Relaxed structures: SnS2

In SnS2, a fraction x of the Sn atoms was replaced by Ge. Every composition used one cell of 12 atoms with 4 of these sites, and the atoms and the lattice relaxed.

SnS2 (P21), relaxed in HSE06 (our DFT code):
{"group": "P2_1", "cell": {"a": 6.094, "b": 10.664, "c": 6.431, "beta": 117.82}, "sites": [["S", "2a", 0.0295, 0.9828, 0.3988], ["S", "2a", 0.2183, 0.3245, 0.1809], ["S", "2a", 0.2892, 0.6709, 0.2769], ["S", "2a", 0.3918, 0.0245, 0.075], ["Sn", "2a", 0.0158, 0.5008, 0.2511], ["Sn", "2a", 0.3273, 0.1249, 0.3799]]}

SnS2 (P21), relaxed in rVV10 (VASP):
{"group": "P2_1", "cell": {"a": 6.006, "b": 10.28, "c": 6.338, "beta": 116.97}, "sites": [["S", "2a", 0.0373, 0.9804, 0.4162], ["S", "2a", 0.2521, 0.3268, 0.1751], ["S", "2a", 0.2573, 0.6881, 0.2315], ["S", "2a", 0.4384, 0.0072, 0.1092], ["Sn", "2a", 0.01, 0.0007, 0.7884], ["Sn", "2a", 0.3636, 0.1252, 0.4137]]}

SnS2 (P21), relaxed in MS0 (VASP):
{"group": "P2_1", "cell": {"a": 6.086, "b": 10.539, "c": 6.436, "beta": 117.38}, "sites": [["S", "2a", 0.0317, 0.9814, 0.404], ["S", "2a", 0.2246, 0.3251, 0.1796], ["S", "2a", 0.2875, 0.6755, 0.2729], ["S", "2a", 0.3988, 0.0202, 0.0784], ["Sn", "2a", 0.0122, 0.5029, 0.2439], ["Sn", "2a", 0.3336, 0.1233, 0.383]]}

SnS2 (P21), relaxed in r2SCAN+SOC (our DFT code):
{"group": "P2_1", "cell": {"a": 6.126, "b": 10.493, "c": 6.348, "beta": 118.23}, "sites": [["S", "2a", 0.0323, 0.9852, 0.4072], ["S", "2a", 0.2463, 0.3279, 0.1962], ["S", "2a", 0.272, 0.6759, 0.2507], ["S", "2a", 0.4062, 0.0151, 0.0948], ["Sn", "2a", 0.007, 0.5003, 0.2338], ["Sn", "2a", 0.3438, 0.124, 0.4007]]}

SnS2 (P21), relaxed in rev-vdW-DF2 (CP2K):
{"group": "P2_1", "cell": {"a": 5.962, "b": 10.291, "c": 6.367, "beta": 116.84}, "sites": [["S", "2a", 0.0423, 0.9764, 0.4201], ["S", "2a", 0.2448, 0.3256, 0.1684], ["S", "2a", 0.2593, 0.6885, 0.2358], ["S", "2a", 0.4388, 0.0101, 0.1082], ["Sn", "2a", 0.0103, 0.0013, 0.7869], ["Sn", "2a", 0.3604, 0.1265, 0.4107]]}

Sn3GeS8 (P1), relaxed in HSE06 (our DFT code):
12
Lattice="6.0809 0.3249 -0.0144 0.5444 10.4016 -0.1757 -2.9351 -0.254 5.551" pbc="T T T"
S 2.741 10.495 0.288
S 1.032 3.375 0.893
Ge -0.277 5.096 1.367
S 1.052 6.858 1.593
S -1.061 -0.01 2.11
Sn 0.946 1.303 2.165
S 4.536 4.962 3.126
Sn 2.683 6.49 3.36
S 2.686 8.861 3.816
Sn 3.825 0.174 4.169
S 2.126 1.901 4.162
S 1.447 5.597 5.246

Sn3GeS8 (P1), relaxed in PBEsol (our DFT code):
12
Lattice="6.023 0.5039 -0.0235 0.8794 9.8454 -0.1496 -2.9202 -0.3209 5.4438" pbc="T T T"
S 3.128 9.634 0.439
S 1.265 3.095 0.787
Ge -0.096 4.78 1.25
S 1.153 6.622 1.433
S 4.84 0.769 2.019
Sn 1.054 1.122 2.29
S 4.702 4.736 3.019
Sn 2.801 6.227 3.184
S 2.915 8.598 3.758
Sn -2.147 -0.143 4.209
S 2.114 2.028 4.277
S 1.511 5.385 5.069

Sn3GeS8 (P1), relaxed in r2SCAN (our DFT code):
12
Lattice="6.0509 0.4361 0.0086 0.7422 10.1973 -0.2022 -2.9007 -0.3214 5.5121" pbc="T T T"
S 2.958 10.141 0.315
S 1.216 3.299 0.84
Ge -0.16 4.968 1.306
S 1.091 6.785 1.574
S 4.947 0.594 2.089
Sn 1.024 1.27 2.201
S 4.627 4.832 3.062
Sn 2.778 6.378 3.294
S 2.876 8.757 3.74
Sn -2.193 -0.188 4.199
S 2.107 1.939 4.243
S 1.533 5.518 5.199

Sn3GeS8 (P1), relaxed in rev-vdW-DF2 (CP2K):
12
Lattice="6.0005 0.5436 -0.0159 0.9385 9.8975 -0.1218 -2.903 -0.3265 5.5113" pbc="T T T"
S 3.231 9.637 0.53
S 1.409 3.222 0.806
Ge -0.105 4.824 1.249
S 1.062 6.741 1.489
S 4.842 0.886 2.04
Sn 1.104 1.235 2.302
S 4.671 4.702 3.015
Sn 2.773 6.259 3.219
S 2.976 8.622 3.911
Sn -2.056 -0.215 4.263
S 2.149 2.041 4.385
S 1.461 5.38 5.122

SnGeS4 (P21), relaxed in PBEsol (our DFT code):
{"group": "P2_1", "cell": {"a": 5.959, "b": 9.839, "c": 6.055, "beta": 119.2}, "sites": [["Ge", "2a", 0.2193, 0.9982, 0.2245], ["S", "2a", 0.015, 0.319, 0.7835], ["S", "2a", 0.0448, 0.6554, 0.7643], ["S", "2a", 0.3095, 0.9958, 0.9101], ["S", "2a", 0.408, 0.5192, 0.4193], ["Sn", "2a", 0.0717, 0.384, 0.4262]]}

SnGeS4 (P21), relaxed in r2SCAN (our DFT code):
{"group": "P2_1", "cell": {"a": 5.986, "b": 10.215, "c": 6.143, "beta": 118.95}, "sites": [["Ge", "2a", 0.0199, 0.501, 0.2414], ["S", "2a", 0.0127, 0.9795, 0.4153], ["S", "2a", 0.2541, 0.6713, 0.2458], ["S", "2a", 0.2697, 0.3425, 0.233], ["S", "2a", 0.3749, 0.0131, 0.0714], ["Sn", "2a", 0.3305, 0.121, 0.4032]]}

SnGeS4 (P21), relaxed in rVV10 (VASP):
{"group": "P2_1", "cell": {"a": 5.925, "b": 10.039, "c": 6.163, "beta": 118.12}, "sites": [["Ge", "2a", 0.0062, 0.5019, 0.2214], ["S", "2a", 0.0146, 0.9761, 0.4234], ["S", "2a", 0.2414, 0.6827, 0.2241], ["S", "2a", 0.2683, 0.3407, 0.2059], ["S", "2a", 0.4022, 0.0058, 0.0866], ["Sn", "2a", 0.3485, 0.1211, 0.4174]]}

SnGeS4 (P21), relaxed in r2SCAN+SOC (our DFT code):
{"group": "P2_1", "cell": {"a": 5.985, "b": 10.216, "c": 6.142, "beta": 118.94}, "sites": [["Ge", "2a", 0.02, 0.501, 0.2414], ["S", "2a", 0.0127, 0.9794, 0.4153], ["S", "2a", 0.2544, 0.6713, 0.246], ["S", "2a", 0.2694, 0.3424, 0.2326], ["S", "2a", 0.3749, 0.0132, 0.0714], ["Sn", "2a", 0.3303, 0.1211, 0.403]]}

SnGeS4 (P21), relaxed in rev-vdW-DF2 (CP2K):
{"group": "P2_1", "cell": {"a": 5.899, "b": 9.974, "c": 6.134, "beta": 118.23}, "sites": [["Ge", "2a", 0.0063, 0.5022, 0.2189], ["S", "2a", 0.0154, 0.9739, 0.4282], ["S", "2a", 0.2383, 0.6835, 0.2203], ["S", "2a", 0.2687, 0.3415, 0.2048], ["S", "2a", 0.4011, 0.0058, 0.0885], ["Sn", "2a", 0.3478, 0.1215, 0.421]]}

SnGe3S8 (P1), relaxed in HSE06 (our DFT code):
12
Lattice="5.9099 0.2243 -0.0418 0.3818 10.1841 -0.1092 -2.8776 -0.1684 5.3603" pbc="T T T"
S 2.427 10.25 0.213
S 0.965 3.362 1.012
Ge -0.342 5.116 1.333
S 1.101 6.8 1.518
S -0.746 9.962 2.011
Sn 0.819 1.191 2.1
S 4.223 5.03 3.048
Ge 2.502 6.437 3.235
S 2.491 8.608 3.842
Ge 4.026 10.231 3.865
S 2.17 1.718 4.024
S 1.328 5.534 4.917

SnGe3S8 (P1), relaxed in PBEsol (our DFT code):
12
Lattice="5.8796 0.3507 -0.0335 0.6137 9.7708 -0.1472 -2.8566 -0.2484 5.2667" pbc="T T T"
S 2.736 9.671 0.243
S 1.091 3.102 0.862
Ge -0.206 4.857 1.218
S 1.19 6.598 1.372
S 5.295 10.016 1.884
Sn 0.932 1.033 2.23
S 4.343 4.826 2.951
Ge 2.594 6.215 3.084
S 2.627 8.414 3.677
Ge 3.676 0.174 4.005
S 2.192 1.849 4.155
S 1.387 5.344 4.762

SnGe3S8 (P1), relaxed in r2SCAN (our DFT code):
12
Lattice="5.895 0.2604 -0.032 0.4464 10.0898 -0.1215 -2.8619 -0.1924 5.3271" pbc="T T T"
S 2.51 10.105 0.234
S 1.049 3.335 0.999
Ge -0.302 5.062 1.278
S 1.114 6.772 1.461
S -0.691 9.898 1.997
Sn 0.85 1.18 2.134
S 4.245 4.972 2.995
Ge 2.52 6.381 3.173
S 2.536 8.549 3.81
Ge 4.093 10.16 3.878
S 2.172 1.748 4.08
S 1.342 5.467 4.85

SnGe3S8 (P1), relaxed in rev-vdW-DF2 (CP2K):
12
Lattice="5.7749 0.1274 -0.0255 0.2153 9.9387 -0.0668 -2.797 -0.098 5.3579" pbc="T T T"
S 2.325 9.978 0.358
S 1.018 3.355 0.971
Ge -0.447 5.051 1.177
S 1.008 6.786 1.316
Sn 0.822 1.21 2.199
S -0.886 9.606 2.155
S 4.055 4.842 2.988
Ge 2.267 6.247 3.136
Ge 3.773 9.94 4.056
S 2.185 1.807 4.154
S 2.248 8.264 4.22
S 1.063 5.212 4.779

GeS2 (P21), relaxed in HSE06 (our DFT code):
{"group": "P2_1", "cell": {"a": 5.724, "b": 10.117, "c": 6.044, "beta": 117.93}, "sites": [["Ge", "2a", 0.0273, 0.5018, 0.2658], ["Ge", "2a", 0.3132, 0.1244, 0.3693], ["S", "2a", 0.0369, 0.979, 0.4012], ["S", "2a", 0.2049, 0.3234, 0.186], ["S", "2a", 0.3006, 0.6662, 0.2969], ["S", "2a", 0.3714, 0.0335, 0.0607]]}

GeS2 (P21), relaxed in PBEsol (our DFT code):
{"group": "P2_1", "cell": {"a": 5.665, "b": 9.861, "c": 5.926, "beta": 118.19}, "sites": [["Ge", "2a", 0.0168, 0.5029, 0.2432], ["Ge", "2a", 0.3323, 0.1234, 0.3909], ["S", "2a", 0.0356, 0.9792, 0.409], ["S", "2a", 0.2276, 0.3246, 0.1853], ["S", "2a", 0.283, 0.6753, 0.262], ["S", "2a", 0.3977, 0.0231, 0.0841]]}

GeS2 (P21), relaxed in r2SCAN (our DFT code):
{"group": "P2_1", "cell": {"a": 5.735, "b": 10.032, "c": 5.997, "beta": 118.2}, "sites": [["Ge", "2a", 0.0219, 0.5021, 0.255], ["Ge", "2a", 0.3229, 0.124, 0.3811], ["S", "2a", 0.0392, 0.98, 0.4075], ["S", "2a", 0.2256, 0.3261, 0.1973], ["S", "2a", 0.2907, 0.6689, 0.2801], ["S", "2a", 0.3813, 0.0273, 0.0736]]}

GeS2 (P21), relaxed in r2SCAN+SOC (our DFT code):
{"group": "P2_1", "cell": {"a": 5.733, "b": 10.032, "c": 5.997, "beta": 118.18}, "sites": [["Ge", "2a", 0.0219, 0.5021, 0.2553], ["Ge", "2a", 0.3229, 0.124, 0.3809], ["S", "2a", 0.0392, 0.9799, 0.4073], ["S", "2a", 0.225, 0.326, 0.1968], ["S", "2a", 0.2908, 0.669, 0.2805], ["S", "2a", 0.3813, 0.0274, 0.0732]]}

GeS2 (P21), relaxed in rev-vdW-DF2 (CP2K):
{"group": "P2_1", "cell": {"a": 5.643, "b": 9.844, "c": 5.976, "beta": 117.47}, "sites": [["Ge", "2a", 0.0115, 0.5035, 0.2331], ["Ge", "2a", 0.3383, 0.1246, 0.3964], ["S", "2a", 0.0415, 0.9758, 0.4192], ["S", "2a", 0.2358, 0.3253, 0.1807], ["S", "2a", 0.2799, 0.6801, 0.2561], ["S", "2a", 0.4069, 0.0192, 0.0909]]}
